Computed properties of Ag2In2Zr2TeSe5 (Pm)

Ag2In2Zr2TeSe5 was derived from AgInZrTe3 (P21/m) by replacing 83.3% of the Te by Se in an ordered pattern.

Method
Our DFT code relaxed the cell in r2SCAN, with our DFT code's soft PAW datasets, plane waves to 500 eV, Gaussian smearing of 0.02 eV. That geometry also served for the hybrid HSE06 (VASP). A copy was also relaxed with PBEsol (our DFT code).

Computing times, on virtual CPUs of a shared AMD EPYC server
Method | k-points | One run
r2SCAN (our DFT code) | 3×6×3 | 1.8 min on 1 CPU
PBEsol (our DFT code) | 3×6×3 | 61 s on 1 CPU
MGGAC (VASP) | 3×6×3 | not given
HSE06 (VASP) | 2×3×2 | not given
HSE12 (VASP) | 2×3×2 | not given
One run is the wall time to compute the 12-atom cell from scratch, at fixed geometry with those k-points, plus any analysis of its bands, orbitals and charges, which differs between methods.

Spin-orbit coupling is left out of the properties listed below, though the crystal holds Te.

Structure
The crystal is monoclinic (Pm). Its primitive cell in POSCAR format:
Ag2In2Zr2TeSe5
1.0
8.7744 0 0.1758
0 3.9971 0
-2.9301 0 9.0548
Zr Ag In Se Te
2 2 2 5 1
Direct
0.6944 0.75 0.6632
0.31 0.25 0.3342
0.0812 0.75 0.1002
0.9379 0.25 0.8903
0.2074 0.75 0.7666
0.7653 0.25 0.2393
0.1194 0.75 0.3805
0.8736 0.25 0.6038
0.5374 0.75 0.3595
0.7615 0.75 0.9524
0.2655 0.25 0.0479
0.4464 0.25 0.6622

Stability
At 0 K, r2SCAN finds no imaginary vibration at the zone centre. Its r2SCAN energy of mixing from AgInZrTe3 and AgInZrSe3 in the P21/m structure is +22 meV/atom.

Properties
Property | Method and value
Band gap (eV) | r2SCAN gives 0.53, HSE06 gives 0.86, PBEsol gives 0.06
Formation energy (eV/atom) | r2SCAN gives −0.837, PBEsol gives −0.699
Volume per atom (Å³) | r2SCAN gives 26.64, PBEsol gives 24.94
Bulk modulus (GPa) | PBEsol gives 35

In r2SCAN the gap is nearly direct; the conduction edge is mainly Zr d. mBJ in the program VASP has no result, as it failed a test of convergence.